Computed properties of SrMoTeO6 (P312)

This crystal was modelled from SrMnTeO6 (P312) by replacing Mn by Mo.

Method
PBEsol: plane-wave DFT (our DFT code), gave the structure
HSE06: hybrid DFT (our DFT code), relaxed for itself
LDA+U: plane-wave DFT (VASP; U = 3.9 eV on Mn d, U = 4.38 eV on Mo d), at the PBEsol geometry

Computing times, on virtual CPUs of a shared AMD EPYC server
Method | k-points | One run
PBEsol (our DFT code) | 7×7×6 | 42 s on 1 CPU
LDA+U (VASP) | 7×7×6 | not given
r2SCAN (our DFT code) | 7×7×6 | 42 s on 1 CPU
MS-PBEl (VASP) | 7×7×6 | not given
DD-r2SCANH (our DFT code) | 4×4×3 | 90 s on 1 CPU
HSE06 (our DFT code) | 7×7×6 | 89 s on 4 CPUs
PBEsol+DMFT (w2dynamics) | 8×8×8 | not given
One run is the wall time to compute the 9-atom cell from scratch, at fixed geometry with those k-points, plus any analysis of its bands, orbitals and charges, which differs between methods. One run of DD-r2SCANH (our DFT code) leaves out the run for its permittivity. DMFT's k-points and times are for primitive cells, which can have fewer atoms, and one run covers its bands and all the iterations of its loop.

A machine-learned potential finds that this structure, once disturbed, distorts and gains at least 67 meV per atom. Spin-orbit coupling is left out of the properties listed below, though the crystal holds Te.

Structure
The crystal is trigonal (P312). Its primitive cell in POSCAR format:
SrMoTeO6
1.0
5.402 0 0
-2.701 4.6783 0
0 0 5.2283
O Mo Sr Te
6 1 1 1
Direct
0.0234 0.3832 0.7072
0.6168 0.6402 0.7072
0.3598 0.9766 0.7072
0.6168 0.9766 0.2928
0.3598 0.3832 0.2928
0.0234 0.6402 0.2928
0.3333 0.6667 0.5
0 0 0
0.6667 0.3333 0.5

Sr has 6 O at 2.53 Å; Te has 6 O at 2.11 Å; Mo has 6 O at 1.94 Å.

Properties
Property | Method and value
Band gap (eV) | PBEsol gives 1.19, HSE06 gives 1.79, LDA+U gives 1.37
Formation energy (eV/atom) | PBEsol gives −1.962, HSE06 gives −1.820
Volume per atom (Å³) | PBEsol gives 14.68, HSE06 gives 14.78
Harmonic-mean electron mass (m_e) | PBEsol gives 1.877, HSE06 gives 1.908
Harmonic-mean hole mass (m_e) | PBEsol gives 1.47, HSE06 gives 1.50, LDA+U gives 1.55
Highest TO phonon at Γ (cm⁻¹) | PBEsol gives 695, HSE06 gives 727

In PBEsol the gap is indirect; the conduction edge is mainly Mo d. In GPAW, PBEsol gives a band gap of 1.06 eV. Dynamical mean-field theory (PBEsol+DMFT in w2dynamics; U = 3.7 eV and J = 0.53 eV on Mo d; a static U of 8 eV on O p and 2 eV on Te p) describes the paramagnet at 600 K. Such results depend on U and J, and a gap is typically 0.6 eV off. The paramagnet is an insulator, whose states are 30% Mo d just below the gap and 71% just above. It has a gap of about 1.2 eV and no large unscreened d moment.

Stability
At 0 K, PBEsol finds it unstable, with imaginary vibration at the zone centre (down to 162i cm⁻¹).